Relaxed structures: Sn2GeSi

In Sn2GeSi, every Si atom was replaced by C or Pb. Each began in the structure of Sn2GeSi, and the atoms and the lattice relaxed within its symmetry.

Sn2GePb (Pmm2), relaxed in PBEsol (VASP):
{"group": "Pmm2", "cell": {"a": 4.508, "b": 4.558, "c": 6.463}, "sites": [["Ge", "1a", 0, 0, 0.506], ["Pb", "1b", 0, 0.5, 0.2676], ["Sn", "1c", 0.5, 0, 0.735], ["Sn", "1d", 0.5, 0.5, 0.9914]]}
